Relaxed structures: TiAl2

In TiAl2, every Ti atom was replaced by V, Cu or Mo. Each began in the structure of TiAl2, and the atoms and the lattice relaxed within its symmetry.

TiAl2 (Cmmm), relaxed in r2SCAN-L (VASP):
{"group": "Cmmm", "cell": {"a": 3.901, "b": 12.041, "c": 3.978}, "sites": [["Al", "2a", 0, 0, 0], ["Al", "2c", 0, 0.5, 0.5], ["Al", "4j", 0, 0.1724, 0.5], ["Ti", "4i", 0, 0.3438, 0]]}

VAl2 (Cmmm), relaxed in PBEsol (our DFT code):
{"group": "Cmmm", "cell": {"a": 3.831, "b": 11.792, "c": 3.797}, "sites": [["Al", "2a", 0, 0, 0], ["Al", "2c", 0, 0.5, 0.5], ["Al", "4j", 0, 0.1752, 0.5], ["V", "4i", 0, 0.3467, 0]]}

VAl2 (Cmmm), relaxed in LDA (VASP):
{"group": "Cmmm", "cell": {"a": 3.805, "b": 11.731, "c": 3.756}, "sites": [["Al", "2a", 0, 0, 0], ["Al", "2c", 0, 0.5, 0.5], ["Al", "4j", 0, 0.1757, 0.5], ["V", "4i", 0, 0.3476, 0]]}

VAl2 (Cmmm), relaxed in r2SCAN+rVV10 (our DFT code):
{"group": "Cmmm", "cell": {"a": 3.829, "b": 11.784, "c": 3.804}, "sites": [["Al", "2a", 0, 0, 0], ["Al", "2c", 0, 0.5, 0.5], ["Al", "4j", 0, 0.1747, 0.5], ["V", "4i", 0, 0.346, 0]]}

VAl2 (Cmmm), relaxed in r2SCAN-L (VASP):
{"group": "Cmmm", "cell": {"a": 3.825, "b": 11.775, "c": 3.805}, "sites": [["Al", "2a", 0, 0, 0], ["Al", "2c", 0, 0.5, 0.5], ["Al", "4j", 0, 0.1746, 0.5], ["V", "4i", 0, 0.3463, 0]]}

VAl2 (Cmmm), relaxed in HSE06 (our DFT code):
{"group": "Cmmm", "cell": {"a": 3.843, "b": 11.942, "c": 3.746}, "sites": [["Al", "2a", 0, 0, 0], ["Al", "2c", 0, 0.5, 0.5], ["Al", "4j", 0, 0.1778, 0.5], ["V", "4i", 0, 0.3506, 0]]}

VAl2 (Cmmm), relaxed in HSE12s (our DFT code):
{"group": "Cmmm", "cell": {"a": 3.851, "b": 11.903, "c": 3.735}, "sites": [["Al", "2a", 0, 0, 0], ["Al", "2c", 0, 0.5, 0.5], ["Al", "4j", 0, 0.1781, 0.5], ["V", "4i", 0, 0.3503, 0]]}

CuAl2 (Cmmm), relaxed in r2SCAN (our DFT code):
{"group": "Cmmm", "cell": {"a": 3.877, "b": 11.614, "c": 3.793}, "sites": [["Al", "2a", 0, 0, 0], ["Al", "2c", 0, 0.5, 0.5], ["Al", "4j", 0, 0.1711, 0.5], ["Cu", "4i", 0, 0.3339, 0]]}

CuAl2 (Cmmm), relaxed in LDA (VASP):
{"group": "Cmmm", "cell": {"a": 3.851, "b": 11.547, "c": 3.756}, "sites": [["Al", "2a", 0, 0, 0], ["Al", "2c", 0, 0.5, 0.5], ["Al", "4j", 0, 0.1716, 0.5], ["Cu", "4i", 0, 0.3329, 0]]}

CuAl2 (Cmmm), relaxed in r2SCAN-L (VASP):
{"group": "Cmmm", "cell": {"a": 3.869, "b": 11.607, "c": 3.802}, "sites": [["Al", "2a", 0, 0, 0], ["Al", "2c", 0, 0.5, 0.5], ["Al", "4j", 0, 0.1707, 0.5], ["Cu", "4i", 0, 0.3339, 0]]}

CuAl2 (Cmmm), relaxed in HSE06 (our DFT code):
{"group": "Cmmm", "cell": {"a": 3.87, "b": 11.803, "c": 3.863}, "sites": [["Al", "2a", 0, 0, 0], ["Al", "2c", 0, 0.5, 0.5], ["Al", "4j", 0, 0.1706, 0.5], ["Cu", "4i", 0, 0.3322, 0]]}

CuAl2 (Cmmm), relaxed in HSE12s (our DFT code):
{"group": "Cmmm", "cell": {"a": 3.874, "b": 11.829, "c": 3.874}, "sites": [["Al", "2a", 0, 0, 0], ["Al", "2c", 0, 0.5, 0.5], ["Al", "4j", 0, 0.1703, 0.5], ["Cu", "4i", 0, 0.3319, 0]]}

MoAl2 (Cmmm), relaxed in PBEsol (our DFT code):
{"group": "Cmmm", "cell": {"a": 4.094, "b": 11.993, "c": 3.644}, "sites": [["Al", "2a", 0, 0, 0], ["Al", "2c", 0, 0.5, 0.5], ["Al", "4j", 0, 0.1788, 0.5], ["Mo", "4i", 0, 0.3528, 0]]}

MoAl2 (Cmmm), relaxed in LDA (VASP):
{"group": "Cmmm", "cell": {"a": 4.073, "b": 11.926, "c": 3.619}, "sites": [["Al", "2a", 0, 0, 0], ["Al", "2c", 0, 0.5, 0.5], ["Al", "4j", 0, 0.1791, 0.5], ["Mo", "4i", 0, 0.3531, 0]]}

MoAl2 (Cmmm), relaxed in r2SCAN-L (VASP):
{"group": "Cmmm", "cell": {"a": 4.087, "b": 12.019, "c": 3.665}, "sites": [["Al", "2a", 0, 0, 0], ["Al", "2c", 0, 0.5, 0.5], ["Al", "4j", 0, 0.1785, 0.5], ["Mo", "4i", 0, 0.3531, 0]]}

MoAl2 (Cmmm), relaxed in HSE06 (our DFT code):
{"group": "Cmmm", "cell": {"a": 4.128, "b": 12.07, "c": 3.604}, "sites": [["Al", "2a", 0, 0, 0], ["Al", "2c", 0, 0.5, 0.5], ["Al", "4j", 0, 0.181, 0.5], ["Mo", "4i", 0, 0.3553, 0]]}

MoAl2 (Cmmm), relaxed in HSE12s (our DFT code):
{"group": "Cmmm", "cell": {"a": 4.119, "b": 12.049, "c": 3.597}, "sites": [["Al", "2a", 0, 0, 0], ["Al", "2c", 0, 0.5, 0.5], ["Al", "4j", 0, 0.1809, 0.5], ["Mo", "4i", 0, 0.3551, 0]]}

VAl2 (Cmmm), held on the lattice of TiAl2, relaxed in r2SCAN (our DFT code):
{"group": "Cmmm", "cell": {"a": 3.914, "b": 12.076, "c": 3.99}, "sites": [["Al", "2a", 0, 0, 0], ["Al", "2c", 0, 0.5, 0.5], ["Al", "4j", 0, 0.1749, 0.5], ["V", "4i", 0, 0.3463, 0]]}

VAl2 (Cmmm), held on the lattice of TiAl2, relaxed in PBEsol (our DFT code):
{"group": "Cmmm", "cell": {"a": 3.902, "b": 12.056, "c": 3.97}, "sites": [["Al", "2a", 0, 0, 0], ["Al", "2c", 0, 0.5, 0.5], ["Al", "4j", 0, 0.1754, 0.5], ["V", "4i", 0, 0.3468, 0]]}

VAl2 (Cmmm), held on the lattice of TiAl2, relaxed in LDA (VASP):
{"group": "Cmmm", "cell": {"a": 3.871, "b": 11.967, "c": 3.935}, "sites": [["Al", "2a", 0, 0, 0], ["Al", "2c", 0, 0.5, 0.5], ["Al", "4j", 0, 0.1757, 0.5], ["V", "4i", 0, 0.3475, 0]]}

VAl2 (Cmmm), held on the lattice of TiAl2, relaxed in r2SCAN-L (VASP):
{"group": "Cmmm", "cell": {"a": 3.901, "b": 12.042, "c": 3.978}, "sites": [["Al", "2a", 0, 0, 0], ["Al", "2c", 0, 0.5, 0.5], ["Al", "4j", 0, 0.175, 0.5], ["V", "4i", 0, 0.3466, 0]]}

VAl2 (Cmmm), held on the lattice of TiAl2, relaxed in HSE06 (our DFT code):
{"group": "Cmmm", "cell": {"a": 3.906, "b": 12.041, "c": 4.001}, "sites": [["Al", "2a", 0, 0, 0], ["Al", "2c", 0, 0.5, 0.5], ["Al", "4j", 0, 0.1765, 0.5], ["V", "4i", 0, 0.3486, 0]]}

VAl2 (Cmmm), held on the lattice of TiAl2, relaxed in HSE12s (our DFT code):
{"group": "Cmmm", "cell": {"a": 3.9, "b": 12.007, "c": 4.008}, "sites": [["Al", "2a", 0, 0, 0], ["Al", "2c", 0, 0.5, 0.5], ["Al", "4j", 0, 0.1768, 0.5], ["V", "4i", 0, 0.3484, 0]]}
